Relaxed structures from a DFT study of Sb on Si's site in HfSiO4 (I41/amd)

They can include metastable forms and reference structures, such as a clean host or a free molecule. Learned potentials proposed many of the starting structures, and made any amorphous part.

A periodic cell (Hf16O64SbSi15, charge -2, net moment 1 μB), relaxed in DD-RSH-CAM:
96
Lattice="6.5812 -6.5812 5.9708 6.5812 6.5812 5.9708 -6.5812 -6.5812 5.9708" pbc="T T T"
O -1.218 -1.615 2.694
O 1.196 -1.622 2.652
Si 0.009 -1.656 3.744
Hf 3.161 1.639 3.731
O 3.275 -2.836 4.145
O 3.294 -0.438 4.163
O 0.006 -2.904 4.779
O 0.123 -0.544 4.905
Hf 0.03 -4.972 5.22
Si 3.298 -1.647 5.226
O -4.4 -5.06 5.537
O 4.493 -4.895 5.592
O 2.117 -4.951 5.66
O -2.039 -4.949 5.662
O 2.084 1.645 5.697
O 4.49 1.654 5.651
O 2.112 -1.661 6.32
O 4.513 -1.676 6.284
Hf 6.62 -1.617 6.609
Si -3.286 -4.951 6.698
Si 3.348 -4.926 6.748
O 7.089 -3.582 6.691
Hf 0.019 -1.683 6.715
Si 3.3 1.65 6.733
Hf 6.581 5.057 6.71
O 6.641 -6.109 7.001
O 0.009 -6.144 7.117
O 0.012 -3.746 7.134
O 6.598 0.477 7.107
O 6.572 2.886 7.15
O -3.328 -3.724 7.747
O 3.273 -6.159 7.791
O -3.321 -6.139 7.788
O 3.169 -3.724 7.823
O 3.304 0.435 7.793
O 3.313 2.855 7.806
Hf -3.318 -8.207 8.205
Hf 3.284 -8.214 8.21
Si -0.026 -4.951 8.212
Sb 6.104 -4.477 8.206
Hf 3.299 -1.66 8.207
Si 6.589 1.665 8.2
O 1.191 -8.189 8.57
O -1.238 -8.135 8.56
O -1.216 -1.675 8.606
O 1.203 -1.663 8.619
O 7.798 -1.638 8.621
O 5.365 -1.539 8.587
O 1.162 -4.96 9.306
O -1.247 -4.934 9.262
O 5.385 1.628 9.277
O 7.783 1.63 9.295
O 7.749 -5.006 9.413
Si -0.031 -8.165 9.619
O 5.22 -5.466 9.724
Si -0.012 -1.66 9.679
Si 6.565 -1.707 9.665
Hf 3.323 1.62 9.696
Hf 9.874 1.649 9.735
Hf 3.256 -4.982 9.804
O 3.283 -9.459 10.14
O 3.177 -7.062 10.111
O 3.314 -2.874 10.127
O 9.863 -2.854 10.111
O 3.301 -0.473 10.092
O 9.885 -0.45 10.124
O -0.092 -9.399 10.598
O -0.006 -6.993 10.739
O -0.007 -0.445 10.716
O -0.016 -2.851 10.761
O 6.535 -2.855 10.817
O 6.588 -0.476 10.751
Hf 0.073 -11.492 11.149
Si 3.295 -8.239 11.191
Hf 6.551 -5.016 11.231
Hf -0.042 -4.9 11.192
Si 3.287 -1.659 11.185
Si 9.874 -1.654 11.191
O 2.051 -4.938 11.643
O 4.456 -4.846 11.782
O 4.517 -8.224 12.242
O 2.076 -1.654 12.247
O 2.119 -8.126 12.272
O 8.669 -1.665 12.258
O 4.475 -1.637 12.267
O 11.074 -1.642 12.271
Hf 6.571 -1.655 12.645
Si 3.223 -4.911 12.763
O 6.579 -6.163 13.128
O 6.586 -3.718 13.132
O 3.248 -6.134 13.81
O 3.192 -3.705 13.823
Hf 3.272 -8.226 14.172
Si 6.575 -4.935 14.176
O 5.357 -4.946 15.221
O 7.802 -4.941 15.225

A periodic cell (Hf16O64SbSi15, charge -3), relaxed in DD-RSH-CAM:
96
Lattice="6.5812 -6.5812 5.9708 6.5812 6.5812 5.9708 -6.5812 -6.5812 5.9708" pbc="T T T"
O -1.215 -1.626 2.689
O 1.199 -1.614 2.665
Si 0.005 -1.667 3.744
Hf 3.15 1.627 3.76
O 3.277 -2.833 4.136
O 3.331 -0.448 4.169
O 0.019 -2.91 4.784
O 0.071 -0.558 4.902
Hf 0.111 -4.976 5.247
Si 3.297 -1.656 5.228
O -4.392 -5.036 5.545
O 4.52 -4.945 5.47
O -2.018 -4.955 5.67
O 2.201 -4.932 5.681
O 4.509 1.652 5.677
O 2.1 1.657 5.751
O 4.507 -1.71 6.29
O 2.102 -1.619 6.307
O 6.99 -3.593 6.646
Hf 6.609 -1.616 6.604
Si -3.271 -4.956 6.702
Hf 0.014 -1.673 6.716
Hf 6.575 5.096 6.731
Si 3.535 -4.884 6.819
Si 3.323 1.658 6.762
O 6.573 -6.076 7.024
O 0.032 -6.138 7.119
O 0.02 -3.74 7.146
O 6.609 0.481 7.114
O 6.582 2.895 7.162
O -3.308 -6.152 7.78
O 3.207 -6.171 7.806
O -3.326 -3.732 7.754
O 3.02 -3.669 7.83
O 3.33 0.438 7.814
O 3.349 2.866 7.825
Sb 5.862 -4.431 8.118
Hf -3.311 -8.207 8.21
Hf 3.276 -8.191 8.212
Si -0.012 -4.948 8.219
Hf 3.271 -1.667 8.221
Si 6.599 1.67 8.207
O -1.233 -8.113 8.545
O 1.191 -8.17 8.567
O -1.226 -1.666 8.616
O 7.776 -1.657 8.602
O 1.186 -1.635 8.623
O 5.337 -1.48 8.612
O 1.155 -4.968 9.33
O -1.23 -4.937 9.265
O 5.405 1.631 9.291
O 7.795 1.633 9.302
O 7.824 -5.09 9.497
Si -0.032 -8.151 9.606
O 5.185 -5.51 9.661
Si -0.021 -1.651 9.687
Si 6.55 -1.718 9.655
Hf 3.349 1.62 9.71
Hf 9.886 1.638 9.743
Hf 3.229 -4.999 9.805
O 3.292 -9.461 10.144
O 3.154 -7.072 10.136
O 3.3 -2.878 10.147
O 9.868 -2.859 10.12
O 3.271 -0.473 10.112
O 9.864 -0.471 10.105
O -0.09 -9.399 10.55
O -0.013 -6.996 10.749
O 0.005 -0.442 10.729
O -0.018 -2.843 10.763
O 6.537 -2.849 10.819
O 6.617 -0.483 10.754
Hf 0.07 -11.486 11.106
Hf 6.586 -5.015 11.145
Si 3.287 -8.254 11.201
Hf -0.044 -4.889 11.199
Si 3.276 -1.66 11.197
Si 9.871 -1.654 11.192
O 2.051 -4.937 11.65
O 4.459 -4.879 11.754
O 2.102 -8.159 12.271
O 4.502 -8.241 12.257
O 8.674 -1.684 12.26
O 2.07 -1.647 12.266
O 4.475 -1.641 12.262
O 11.074 -1.622 12.267
Hf 6.579 -1.656 12.635
Si 3.242 -4.921 12.755
O 6.603 -6.163 13.094
O 6.603 -3.707 13.111
O 3.238 -6.149 13.793
O 3.211 -3.707 13.806
Si 6.601 -4.935 14.137
Hf 3.26 -8.24 14.18
O 5.378 -4.96 15.166
O 7.823 -4.943 15.2

A periodic cell (Hf16O64SbSi15, charge +1), relaxed in HSE06:
96
Lattice="6.5812 -6.5812 5.9708 6.5812 6.5812 5.9708 -6.5812 -6.5812 5.9708" pbc="T T T"
O -1.206 -1.604 2.644
O 1.207 -1.603 2.644
Si 0 -1.635 3.735
Hf 3.373 1.645 3.776
O 3.293 -2.853 4.144
O 3.31 -0.424 4.149
O 0.001 -2.857 4.804
O 0 -0.421 4.823
Hf 0 -4.936 5.224
Si 3.296 -1.641 5.225
O -4.517 -4.937 5.628
O -2.081 -4.936 5.644
O 2.081 -4.936 5.644
O 4.517 -4.936 5.628
O 2.093 1.645 5.711
O 4.526 1.645 5.653
O 2.083 -1.644 6.306
O 4.513 -1.628 6.301
Si -3.302 -4.936 6.715
Si 3.302 -4.936 6.715
Hf 0 -1.664 6.704
Hf 6.582 -1.563 6.673
Hf 6.582 4.854 6.674
Si 3.319 1.645 6.754
O 6.581 -6.233 6.922
O 6.583 -3.638 6.922
O 0 -6.146 7.112
O 0.001 -3.727 7.111
O 6.582 0.444 7.141
O 6.582 2.846 7.141
O -3.331 -6.143 7.805
O 3.332 -6.143 7.805
O -3.335 -3.73 7.806
O 3.333 -3.73 7.805
O 3.331 0.428 7.825
O 3.331 2.861 7.825
Hf -3.293 -8.224 8.21
Hf 3.294 -8.224 8.211
Si 0 -4.936 8.188
Sb 6.582 -4.935 8.211
Hf 3.294 -1.649 8.211
Si 6.582 1.645 8.232
O -1.216 -8.187 8.595
O 1.217 -8.187 8.595
O -1.216 -1.687 8.595
O 1.217 -1.686 8.595
O 5.375 -1.689 8.615
O 7.788 -1.688 8.615
O -1.201 -4.936 9.279
O 1.201 -4.936 9.28
O 5.372 1.645 9.308
O 7.791 1.644 9.309
O 5.283 -4.936 9.498
O 7.88 -4.94 9.499
Si 0 -8.199 9.667
Hf 3.209 -4.936 9.747
Si 0.001 -1.674 9.667
Si 6.582 -1.657 9.706
Hf 3.31 1.645 9.716
Hf 9.854 1.645 9.715
O 3.289 -9.435 10.114
O 3.273 -7.005 10.12
O 3.273 -2.867 10.12
O 9.89 -2.867 10.12
O 3.289 -0.438 10.114
O 9.874 -0.438 10.115
O 0 -9.425 10.709
O 0.001 -0.448 10.709
O 0 -6.992 10.767
O 0.001 -2.881 10.768
O 6.583 -2.873 10.791
O 6.582 -0.437 10.776
Hf 0.001 -11.518 11.058
Si 3.286 -8.222 11.195
Hf 0 -4.937 11.196
Si 3.287 -1.65 11.195
Si 9.877 -1.65 11.196
Hf 6.581 -4.938 11.332
O 2.055 -4.936 11.624
O 4.489 -4.936 11.682
O 2.069 -8.208 12.271
O 4.499 -8.226 12.277
O 2.07 -1.663 12.271
O 11.094 -1.663 12.271
O 4.499 -1.649 12.276
O 8.665 -1.648 12.277
Si 3.262 -4.936 12.724
Hf 6.581 -1.628 12.676
O 6.582 -6.159 13.123
O 6.582 -3.714 13.122
O 3.251 -6.153 13.796
O 3.25 -3.72 13.796
Hf 3.288 -8.23 14.18
Si 6.582 -4.936 14.181
O 5.358 -4.936 15.24
O 7.805 -4.936 15.24

A periodic cell (Hf16O64SbSi15, atomic moments summing to 0.8 μB), relaxed in HSE06:
96
Lattice="6.5812 -6.5812 5.9708 6.5812 6.5812 5.9708 -6.5812 -6.5812 5.9708" pbc="T T T"
O 0.391 0.285 0.808
O -1.184 -1.598 2.604
O 1.231 -1.647 2.653
Si 0.008 -1.628 3.717
Hf 3.267 1.639 3.739
O 3.304 -0.435 4.132
O 3.314 -2.868 4.159
O -0.005 -2.842 4.799
O -0.041 -0.399 4.786
Hf 0.01 -4.932 5.221
Si 3.299 -1.642 5.222
O -4.447 -4.857 5.556
O -2.05 -4.935 5.647
O 2.099 -4.949 5.645
O 4.504 1.633 5.635
O 4.541 -4.982 5.655
O 2.08 1.644 5.68
O 2.074 -1.625 6.285
O 4.507 -1.639 6.311
Hf 6.607 4.85 6.625
Si -3.291 -4.931 6.701
Si 3.314 -4.933 6.726
Hf -0.006 -1.653 6.689
Hf 6.581 -1.677 6.705
Si 3.304 1.642 6.733
O 6.591 -3.743 6.996
O 0.007 -6.143 7.118
O 0.005 -3.727 7.109
O 6.574 0.399 7.141
O 6.583 2.819 7.123
O -3.329 -6.156 7.771
O 3.349 -6.125 7.84
O -3.318 -3.735 7.802
O 3.293 -3.71 7.789
O 3.316 0.43 7.812
O 3.323 2.866 7.8
Hf -3.29 -8.233 8.203
Hf 3.305 -8.218 8.208
Sb 6.335 -5.192 8.209
Si -0.023 -4.933 8.199
Hf 3.29 -1.65 8.211
Si 6.591 1.616 8.215
O -1.21 -8.209 8.603
O 1.226 -8.2 8.614
O -1.229 -1.723 8.57
O 1.209 -1.692 8.568
O 5.366 -1.689 8.642
O 7.787 -1.682 8.612
O -1.239 -4.95 9.274
O 1.181 -4.94 9.29
O 5.38 1.648 9.296
O 7.796 1.644 9.305
O 7.784 -4.928 9.419
O 5.227 -4.55 9.632
Si -0.01 -1.704 9.636
Si 0.003 -8.22 9.682
Si 6.591 -1.652 9.713
Hf 9.87 1.634 9.724
Hf 3.321 1.656 9.7
Hf 3.212 -4.915 9.789
O 3.327 -9.416 10.086
O 3.293 -6.995 10.126
O 9.87 -2.871 10.125
O 3.219 -2.843 10.11
O 3.289 -0.422 10.122
O 9.878 -0.448 10.11
O -0.034 -0.467 10.645
O 0.005 -9.444 10.735
O 0 -2.901 10.748
O -0.007 -7.02 10.78
O 6.589 -0.411 10.767
O 6.664 -2.807 10.859
Hf 0.056 -11.538 11.093
Si 3.291 -8.221 11.189
Hf -0.029 -4.973 11.193
Si 9.883 -1.65 11.196
Si 3.297 -1.644 11.192
Hf 6.566 -4.886 11.29
O 2.041 -4.942 11.636
O 4.476 -4.973 11.738
O 2.07 -8.235 12.261
O 4.495 -8.226 12.274
O 2.098 -1.724 12.274
O 4.519 -1.651 12.264
O 8.688 -1.614 12.299
O 11.109 -1.648 12.259
Si 3.238 -4.952 12.749
Hf 6.596 -1.62 12.685
O 6.58 -6.163 13.111
O 6.586 -3.712 13.127
O 3.22 -6.171 13.813
O 3.25 -3.732 13.816
Hf 3.276 -8.246 14.177
Si 6.577 -4.946 14.178
O 5.36 -4.941 15.244
O 7.811 -4.939 15.229

A periodic cell (Hf16O64SbSi15, charge -1), relaxed in HSE06:
96
Lattice="6.5812 -6.5812 5.9708 6.5812 6.5812 5.9708 -6.5812 -6.5812 5.9708" pbc="T T T"
O 1.187 -1.661 2.599
O -1.236 -1.632 2.662
Si -0.001 -1.623 3.712
Hf 3.323 1.689 3.838
O 3.248 -2.819 4.109
O 3.268 -0.405 4.158
O -0.001 -2.836 4.801
O 0.065 -0.405 4.796
Hf -0.016 -4.92 5.225
Si 3.291 -1.632 5.219
O 4.415 -4.789 5.534
O -2.101 -4.932 5.648
O -4.532 -5.003 5.654
O 2.037 -4.926 5.655
O 4.534 1.648 5.668
O 2.11 1.557 5.808
O 2.095 -1.65 6.31
O 4.513 -1.652 6.287
Hf 6.536 4.907 6.612
O 6.042 -6.29 6.713
Si -3.313 -4.937 6.737
Si 3.289 -4.923 6.699
Hf 6.586 -1.722 6.715
Hf 0.01 -1.64 6.683
Si 3.355 1.62 6.795
O 6.589 -3.767 7.02
O -0.017 -6.135 7.128
O -0.009 -3.72 7.115
O 6.589 0.397 7.146
O 6.565 2.827 7.113
O 3.318 -6.16 7.756
O -3.265 -6.126 7.849
O -3.308 -3.703 7.79
O 3.328 -3.736 7.809
O 3.389 0.404 7.861
O 3.325 2.845 7.857
Hf -3.314 -8.204 8.209
Hf 3.29 -8.232 8.207
Sb 6.959 -5.301 8.208
Si 0.021 -4.923 8.214
Hf 3.314 -1.668 8.211
Si 6.568 1.626 8.207
O -1.227 -8.207 8.625
O 1.21 -8.205 8.607
O -1.2 -1.681 8.563
O 1.24 -1.737 8.561
O 5.381 -1.68 8.611
O 7.804 -1.673 8.665
O -1.18 -4.918 9.307
O 1.25 -4.944 9.274
O 5.366 1.657 9.306
O 7.781 1.661 9.291
O 5.419 -4.949 9.396
Si 0.024 -1.71 9.626
Si -0.001 -8.221 9.691
Hf 3.372 -4.942 9.704
O 7.937 -4.394 9.716
Si 6.567 -1.643 9.721
Hf 3.286 1.635 9.737
Hf 9.838 1.675 9.693
O 3.262 -9.444 10.135
O 3.279 -7.013 10.104
O 3.297 -2.869 10.131
O 9.988 -2.814 10.101
O 3.295 -0.449 10.113
O 9.88 -0.401 10.139
O 0.078 -0.466 10.618
O -0.001 -9.444 10.743
O 0.008 -7.02 10.783
O -0.001 -2.89 10.75
O 6.571 -0.391 10.766
O 6.43 -2.769 10.886
Hf -0.081 -11.554 11.13
Si 3.281 -8.218 11.195
Hf 0.033 -4.968 11.195
Si 3.277 -1.647 11.201
Si 9.861 -1.635 11.195
Hf 6.618 -4.857 11.26
O 2.083 -4.945 11.608
O 4.507 -4.934 11.645
O 2.077 -8.214 12.288
O 4.508 -8.203 12.256
O 11.04 -1.76 12.289
O 8.627 -1.655 12.251
O 2.05 -1.624 12.262
O 4.464 -1.606 12.311
Si 3.285 -4.935 12.699
Hf 6.551 -1.611 12.697
O 6.581 -6.164 13.119
O 6.584 -3.706 13.131
O 3.271 -6.147 13.782
O 3.271 -3.71 13.766
Hf 3.295 -8.227 14.184
Si 6.59 -4.944 14.181
O 5.351 -4.938 15.231
O 7.809 -4.941 15.243

A periodic cell (Hf16O64SbSi15, charge -2, atomic moments summing to 0.6 μB), relaxed in HSE06:
96
Lattice="6.5812 -6.5812 5.9708 6.5812 6.5812 5.9708 -6.5812 -6.5812 5.9708" pbc="T T T"
O 1.204 -1.619 2.645
O -1.229 -1.616 2.69
Si 0.009 -1.656 3.744
Hf 3.155 1.641 3.726
O 3.276 -2.844 4.138
O 3.293 -0.428 4.158
O 0.008 -2.913 4.787
O 0.132 -0.538 4.914
Hf 0.032 -4.974 5.221
Si 3.298 -1.647 5.226
O -4.406 -5.069 5.528
O 4.508 -4.893 5.586
O 4.496 1.654 5.642
O -2.031 -4.95 5.654
O 2.114 -4.95 5.654
O 2.071 1.646 5.685
O 2.107 -1.664 6.329
O 4.522 -1.681 6.291
Hf 6.623 -1.615 6.612
Si -3.286 -4.951 6.697
Si 3.355 -4.927 6.748
O 7.108 -3.578 6.7
Hf 0.021 -1.682 6.717
Si 3.297 1.651 6.729
Hf 6.579 5.063 6.715
O 6.634 -6.106 7.011
O 0.011 -6.153 7.11
O 0.014 -3.739 7.127
O 6.599 0.469 7.102
O 6.573 2.897 7.144
O 3.273 -6.169 7.796
O -3.325 -6.147 7.795
O -3.327 -3.714 7.751
O 3.175 -3.717 7.831
O 3.3 0.426 7.795
O 3.311 2.863 7.811
Hf -3.319 -8.206 8.205
Hf 3.283 -8.217 8.21
Si -0.028 -4.951 8.212
Sb 6.083 -4.457 8.206
Hf 3.295 -1.657 8.206
Si 6.59 1.667 8.2
O 1.198 -8.193 8.568
O -1.247 -8.136 8.558
O -1.224 -1.673 8.601
O 1.212 -1.66 8.617
O 7.807 -1.638 8.616
O 5.358 -1.546 8.579
O 1.169 -4.96 9.311
O -1.258 -4.934 9.268
O 5.377 1.626 9.284
O 7.792 1.628 9.302
O 7.746 -4.999 9.403
Si -0.032 -8.167 9.623
O 5.216 -5.486 9.715
Si -0.013 -1.657 9.683
Si 6.567 -1.713 9.665
Hf 3.322 1.619 9.694
Hf 9.876 1.65 9.734
Hf 3.254 -4.985 9.801
O 3.282 -9.47 10.134
O 3.167 -7.058 10.103
O 3.319 -2.883 10.119
O 9.862 -2.861 10.104
O 3.304 -0.467 10.084
O 9.886 -0.44 10.118
O -0.095 -9.411 10.61
O -0.008 -6.987 10.75
O -0.008 -0.432 10.728
O -0.016 -2.857 10.77
O 6.533 -2.869 10.823
O 6.588 -0.473 10.757
Hf 0.076 -11.49 11.157
Si 3.297 -8.24 11.191
Hf 6.549 -5.02 11.223
Hf -0.044 -4.899 11.192
Si 3.287 -1.66 11.185
Si 9.874 -1.654 11.191
O 2.044 -4.936 11.633
O 4.468 -4.842 11.77
O 4.528 -8.223 12.247
O 2.115 -8.115 12.28
O 2.067 -1.653 12.253
O 8.659 -1.666 12.263
O 4.483 -1.637 12.274
O 11.081 -1.641 12.279
Hf 6.571 -1.656 12.648
Si 3.225 -4.91 12.758
O 6.579 -6.171 13.121
O 6.585 -3.709 13.125
O 3.252 -6.141 13.812
O 3.193 -3.696 13.825
Hf 3.274 -8.225 14.172
Si 6.574 -4.935 14.176
O 5.348 -4.946 15.227
O 7.811 -4.941 15.231

A periodic cell (Hf16O64SbSi15, charge -3), relaxed in HSE06:
96
Lattice="6.5812 -6.5812 5.9708 6.5812 6.5812 5.9708 -6.5812 -6.5812 5.9708" pbc="T T T"
O -1.229 -1.628 2.689
O 1.207 -1.615 2.653
Si 0.006 -1.673 3.743
Hf 3.126 1.635 3.734
O 3.273 -2.839 4.127
O 3.31 -0.431 4.164
O 0.023 -2.926 4.789
O 0.092 -0.549 4.906
Hf 0.112 -5 5.24
Si 3.293 -1.653 5.226
O -4.39 -5.052 5.536
O 4.535 -4.936 5.478
O -2.001 -4.96 5.662
O 2.2 -4.935 5.683
O 2.079 1.651 5.712
O 4.508 1.655 5.659
O 4.513 -1.718 6.297
O 2.095 -1.632 6.319
Hf 6.615 -1.614 6.617
Si -3.263 -4.955 6.699
O 7.047 -3.597 6.685
Hf 0.015 -1.682 6.716
Si 3.308 1.659 6.743
Hf 6.576 5.103 6.728
Si 3.549 -4.88 6.822
O 6.594 -6.088 7.019
O 0.035 -6.154 7.111
O 0.025 -3.737 7.138
O 6.617 0.476 7.097
O 6.581 2.902 7.153
O -3.318 -6.154 7.792
O 3.236 -6.172 7.816
O -3.322 -3.716 7.751
O 3.305 0.433 7.804
O 3.329 2.872 7.82
O 3.034 -3.673 7.854
Hf -3.314 -8.208 8.207
Hf 3.279 -8.194 8.211
Si -0.021 -4.953 8.216
Sb 5.882 -4.35 8.153
Hf 3.27 -1.654 8.217
Si 6.598 1.668 8.205
O 1.202 -8.187 8.575
O -1.245 -8.129 8.553
O -1.235 -1.672 8.605
O 7.788 -1.651 8.594
O 1.195 -1.639 8.617
O 5.323 -1.423 8.586
O 1.158 -4.979 9.335
O -1.254 -4.939 9.265
O 5.39 1.625 9.289
O 7.803 1.621 9.309
O 7.774 -5.023 9.443
Si -0.033 -8.167 9.621
Si 6.531 -1.776 9.633
O 5.202 -5.476 9.665
Si -0.024 -1.659 9.685
Hf 3.342 1.62 9.703
Hf 9.889 1.64 9.745
Hf 3.231 -4.992 9.799
O 3.289 -9.473 10.138
O 3.166 -7.061 10.122
O 3.322 -2.881 10.136
O 9.856 -2.866 10.11
O 3.274 -0.462 10.097
O 9.868 -0.458 10.099
O -0.094 -9.418 10.591
O 6.608 -0.504 10.749
O -0.003 -0.437 10.73
O -0.018 -6.994 10.759
O -0.018 -2.861 10.765
O 6.532 -2.872 10.854
Hf 0.081 -11.499 11.143
Si 3.294 -8.251 11.197
Hf 6.571 -5.02 11.168
Hf -0.046 -4.896 11.196
Si 3.279 -1.655 11.195
Si 9.87 -1.653 11.191
O 2.048 -4.933 11.637
O 4.476 -4.869 11.752
O 4.52 -8.235 12.255
O 2.102 -8.142 12.275
O 8.665 -1.674 12.272
O 2.061 -1.65 12.263
O 4.481 -1.63 12.275
O 11.082 -1.626 12.273
Hf 6.577 -1.659 12.636
Si 3.24 -4.917 12.753
O 6.599 -6.175 13.098
O 6.603 -3.704 13.121
O 3.246 -6.155 13.798
O 3.209 -3.696 13.811
Hf 3.259 -8.234 14.176
Si 6.595 -4.94 14.154
O 5.36 -4.962 15.184
O 7.826 -4.947 15.222

A periodic cell (Hf16O64SbSi15, charge +1), relaxed in DD-RSH-CAM:
96
Lattice="6.5812 -6.5812 5.9708 6.5812 6.5812 5.9708 -6.5812 -6.5812 5.9708" pbc="T T T"
O -1.199 -1.615 2.644
O 1.201 -1.614 2.645
Si 0.001 -1.64 3.734
Hf 3.373 1.644 3.773
O 3.293 -2.845 4.143
O 3.309 -0.432 4.148
O 0.001 -2.85 4.808
O 0.001 -0.431 4.821
Hf -0.001 -4.936 5.224
Si 3.296 -1.64 5.225
O -4.506 -4.938 5.63
O -2.087 -4.936 5.641
O 2.088 -4.937 5.64
O 4.506 -4.936 5.629
O 2.099 1.646 5.705
O 4.515 1.646 5.651
O 2.091 -1.644 6.307
O 4.505 -1.628 6.302
Si -3.296 -4.937 6.716
Si 3.297 -4.936 6.715
Hf -0.001 -1.665 6.704
Hf 6.583 -1.563 6.674
Hf 6.583 4.852 6.676
Si 3.314 1.645 6.752
O 6.58 -6.228 6.941
O 6.584 -3.645 6.942
O 0.001 -6.138 7.112
O 0.001 -3.735 7.113
O 6.58 0.451 7.137
O 6.581 2.839 7.137
O -3.32 -6.138 7.805
O 3.321 -6.136 7.805
O -3.322 -3.736 7.806
O 3.322 -3.736 7.806
O 3.321 0.438 7.826
O 3.322 2.854 7.826
Hf -3.292 -8.225 8.21
Hf 3.293 -8.225 8.213
Si 0 -4.937 8.191
Sb 6.583 -4.936 8.212
Hf 3.293 -1.647 8.211
Si 6.582 1.645 8.229
O -1.208 -8.197 8.594
O 1.209 -8.196 8.594
O -1.208 -1.678 8.595
O 1.208 -1.677 8.593
O 5.381 -1.677 8.615
O 7.782 -1.676 8.615
O -1.194 -4.936 9.283
O 1.194 -4.936 9.283
O 5.38 1.644 9.307
O 7.783 1.645 9.308
O 5.289 -4.937 9.478
O 7.874 -4.94 9.479
Si 0.001 -8.205 9.667
Hf 3.208 -4.937 9.747
Si 0 -1.669 9.668
Si 6.581 -1.652 9.705
Hf 3.31 1.646 9.716
Hf 9.853 1.646 9.713
O 3.289 -9.427 10.114
O 3.275 -7.012 10.119
O 3.273 -2.86 10.118
O 9.889 -2.859 10.118
O 3.289 -0.445 10.113
O 9.875 -0.446 10.113
O 0 -9.419 10.716
O 0.001 -0.454 10.716
O 0 -7.003 10.768
O -0.001 -2.871 10.768
O 6.582 -2.862 10.79
O 6.582 -0.443 10.78
Hf 0.002 -11.517 11.062
Si 3.286 -8.222 11.195
Hf 0.001 -4.937 11.196
Si 3.286 -1.651 11.195
Si 9.877 -1.65 11.196
Hf 6.581 -4.938 11.326
O 2.066 -4.937 11.624
O 4.483 -4.935 11.676
O 2.076 -8.21 12.272
O 4.491 -8.225 12.277
O 2.077 -1.662 12.272
O 11.086 -1.662 12.273
O 4.491 -1.648 12.276
O 8.673 -1.648 12.278
Si 3.267 -4.937 12.724
Hf 6.581 -1.627 12.677
O 6.581 -6.147 13.116
O 6.582 -3.726 13.116
O 3.259 -6.145 13.797
O 3.26 -3.728 13.797
Hf 3.288 -8.229 14.177
Si 6.581 -4.936 14.182
O 5.37 -4.937 15.246
O 7.793 -4.936 15.245

A periodic cell (Hf16O64SbSi15, atomic moments summing to 0.8 μB), relaxed in DD-RSH-CAM:
96
Lattice="6.5812 -6.5812 5.9708 6.5812 6.5812 5.9708 -6.5812 -6.5812 5.9708" pbc="T T T"
O 0.36 0.3 0.814
O -1.184 -1.623 2.606
O 1.22 -1.646 2.652
Si 0.004 -1.631 3.716
Hf 3.283 1.639 3.743
O 3.304 -0.442 4.133
O 3.309 -2.859 4.157
O -0.004 -2.836 4.8
O -0.036 -0.413 4.79
Hf 0.01 -4.932 5.221
Si 3.298 -1.644 5.222
O -4.442 -4.874 5.562
O -2.057 -4.936 5.643
O 2.105 -4.947 5.643
O 4.5 1.635 5.636
O 4.528 -4.979 5.651
O 2.091 1.644 5.676
O 2.083 -1.631 6.287
O 4.5 -1.638 6.31
Hf 6.604 4.86 6.626
Si -3.287 -4.934 6.701
Si 3.311 -4.938 6.727
Hf -0.006 -1.654 6.687
Hf 6.581 -1.659 6.7
Si 3.304 1.641 6.733
O 6.591 -3.737 6.999
O 0.007 -6.138 7.118
O 0.006 -3.735 7.109
O 6.574 0.417 7.139
O 6.585 2.819 7.12
O -3.323 -6.148 7.775
O 3.322 -6.126 7.837
O -3.311 -3.744 7.802
O 3.295 -3.721 7.79
O 3.312 0.436 7.812
O 3.317 2.855 7.803
Hf -3.295 -8.234 8.205
Hf 3.304 -8.219 8.208
Sb 6.362 -5.164 8.209
Si -0.014 -4.934 8.199
Hf 3.289 -1.655 8.21
Si 6.589 1.625 8.215
O -1.203 -8.212 8.602
O 1.215 -8.204 8.611
O -1.221 -1.713 8.571
O 1.201 -1.685 8.566
O 5.375 -1.682 8.638
O 7.779 -1.673 8.612
O -1.222 -4.948 9.276
O 1.18 -4.937 9.293
O 5.385 1.648 9.296
O 7.787 1.646 9.305
O 7.789 -4.928 9.416
O 5.242 -4.582 9.627
Si -0.009 -1.697 9.636
Si 0.002 -8.219 9.681
Si 6.588 -1.648 9.713
Hf 9.869 1.634 9.726
Hf 3.319 1.651 9.701
Hf 3.222 -4.92 9.788
O 3.313 -9.414 10.089
O 3.29 -7.006 10.127
O 9.868 -2.864 10.12
O 3.234 -2.842 10.111
O 9.873 -0.456 10.109
O 3.292 -0.435 10.119
O -0.024 -0.471 10.649
O 0.005 -9.432 10.739
O 0 -2.887 10.748
O -0.005 -7.023 10.777
O 6.588 -0.418 10.77
O 6.648 -2.803 10.853
Hf 0.05 -11.538 11.09
Si 3.289 -8.224 11.19
Hf -0.023 -4.966 11.193
Si 9.88 -1.653 11.195
Si 3.295 -1.647 11.192
Hf 6.566 -4.892 11.294
O 2.055 -4.942 11.636
O 4.471 -4.964 11.736
O 2.077 -8.236 12.265
O 4.487 -8.23 12.274
O 2.1 -1.711 12.272
O 11.098 -1.652 12.258
O 4.506 -1.649 12.267
O 8.69 -1.628 12.296
Si 3.244 -4.951 12.749
Hf 6.593 -1.623 12.685
O 6.581 -6.154 13.109
O 6.586 -3.724 13.121
O 3.228 -6.163 13.814
O 3.257 -3.74 13.818
Hf 3.279 -8.244 14.176
Si 6.577 -4.946 14.178
O 5.369 -4.942 15.246
O 7.799 -4.938 15.234
